Relaxed structures: VNb2GeSi5

Hydrostatic pressure was applied to VNb2GeSi5. The atoms and the lattice relaxed at each pressure.

VNb2GeSi5 (I4mm), relaxed in LDA (VASP):
{"group": "I4mm", "cell": {"a": 3.223, "c": 24.296}, "sites": [["Ge", "2a", 0, 0, 0.5513], ["Nb", "2a", 0, 0, 0.3349], ["Nb", "2a", 0, 0, 0.6661], ["Si", "2a", 0, 0, 0.1093], ["Si", "2a", 0, 0, 0.2231], ["Si", "2a", 0, 0, 0.4464], ["Si", "2a", 0, 0, 0.7777], ["Si", "2a", 0, 0, 0.8929], ["V", "2a", 0, 0, 0.9983]]}

VNb2GeSi5 (I4mm), at 3 GPa, relaxed in PBE (Quantum ESPRESSO):
{"group": "I4mm", "cell": {"a": 3.238, "c": 24.433}, "sites": [["Ge", "2a", 0, 0, 0.5517], ["Nb", "2a", 0, 0, 0.3348], ["Nb", "2a", 0, 0, 0.6662], ["Si", "2a", 0, 0, 0.1096], ["Si", "2a", 0, 0, 0.2234], ["Si", "2a", 0, 0, 0.446], ["Si", "2a", 0, 0, 0.7775], ["Si", "2a", 0, 0, 0.8928], ["V", "2a", 0, 0, 0.9981]]}

VNb2GeSi5 (I4mm), at 3 GPa, relaxed in LDA (VASP):
{"group": "I4mm", "cell": {"a": 3.204, "c": 24.192}, "sites": [["Ge", "2a", 0, 0, 0.5513], ["Nb", "2a", 0, 0, 0.3349], ["Nb", "2a", 0, 0, 0.666], ["Si", "2a", 0, 0, 0.1091], ["Si", "2a", 0, 0, 0.2233], ["Si", "2a", 0, 0, 0.4464], ["Si", "2a", 0, 0, 0.7776], ["Si", "2a", 0, 0, 0.8931], ["V", "2a", 0, 0, 0.9983]]}

VNb2GeSi5 (I4mm), at 6 GPa, relaxed in PBE (Quantum ESPRESSO):
{"group": "I4mm", "cell": {"a": 3.219, "c": 24.326}, "sites": [["Ge", "2a", 0, 0, 0.5517], ["Nb", "2a", 0, 0, 0.3348], ["Nb", "2a", 0, 0, 0.6662], ["Si", "2a", 0, 0, 0.1093], ["Si", "2a", 0, 0, 0.2235], ["Si", "2a", 0, 0, 0.446], ["Si", "2a", 0, 0, 0.7774], ["Si", "2a", 0, 0, 0.893], ["V", "2a", 0, 0, 0.9982]]}

VNb2GeSi5 (I4mm), at 6 GPa, relaxed in LDA (VASP):
{"group": "I4mm", "cell": {"a": 3.186, "c": 24.096}, "sites": [["Ge", "2a", 0, 0, 0.5513], ["Nb", "2a", 0, 0, 0.335], ["Nb", "2a", 0, 0, 0.666], ["Si", "2a", 0, 0, 0.1089], ["Si", "2a", 0, 0, 0.2234], ["Si", "2a", 0, 0, 0.4464], ["Si", "2a", 0, 0, 0.7775], ["Si", "2a", 0, 0, 0.8932], ["V", "2a", 0, 0, 0.9984]]}

VNb2GeSi5 (I4mm), at 9 GPa, relaxed in PBE (Quantum ESPRESSO):
{"group": "I4mm", "cell": {"a": 3.201, "c": 24.225}, "sites": [["Ge", "2a", 0, 0, 0.5517], ["Nb", "2a", 0, 0, 0.3349], ["Nb", "2a", 0, 0, 0.6661], ["Si", "2a", 0, 0, 0.109], ["Si", "2a", 0, 0, 0.2236], ["Si", "2a", 0, 0, 0.446], ["Si", "2a", 0, 0, 0.7773], ["Si", "2a", 0, 0, 0.8931], ["V", "2a", 0, 0, 0.9982]]}

VNb2GeSi5 (I4mm), at 9 GPa, relaxed in LDA (VASP):
{"group": "I4mm", "cell": {"a": 3.17, "c": 24.006}, "sites": [["Ge", "2a", 0, 0, 0.5514], ["Nb", "2a", 0, 0, 0.335], ["Nb", "2a", 0, 0, 0.6659], ["Si", "2a", 0, 0, 0.1087], ["Si", "2a", 0, 0, 0.2234], ["Si", "2a", 0, 0, 0.4464], ["Si", "2a", 0, 0, 0.7774], ["Si", "2a", 0, 0, 0.8934], ["V", "2a", 0, 0, 0.9984]]}
